Relaxed structures: SiO2

In SiO2 at 5 GPa, every Si atom was replaced by C, Ti, Ge or Sn. Each began in the structure of SiO2, and the atoms and the lattice relaxed at 5 GPa within its symmetry.

CO2 (P3121), at 5 GPa, relaxed in PBE (GPAW):
{"group": "P3_121", "cell": {"a": 4.028, "c": 4.594}, "sites": [["C", "3a", 0, 0.4629, "2/3"], ["O", "6c", 0.1037, 0.7125, 0.4285]]}

TiO2 (P3121), at 5 GPa, relaxed in PBE (GPAW):
{"group": "P3_121", "cell": {"a": 5.106, "c": 5.763}, "sites": [["O", "6c", 0.0722, 0.6796, 0.4178], ["Ti", "3a", 0, 0.4328, "2/3"]]}

GeO2 (P3121), at 5 GPa, relaxed in PBE (GPAW):
{"group": "P3_121", "cell": {"a": 4.848, "c": 5.683}, "sites": [["Ge", "3a", 0, 0.4404, "2/3"], ["O", "6c", 0.0608, 0.681, 0.4137]]}

SnO2 (P3121), at 5 GPa, relaxed in PBE (GPAW):
{"group": "P3_121", "cell": {"a": 4.972, "c": 6.055}, "sites": [["O", "6c", 0.0024, 0.6531, 0.9248], ["Sn", "3a", 0, 0.4076, "2/3"]]}
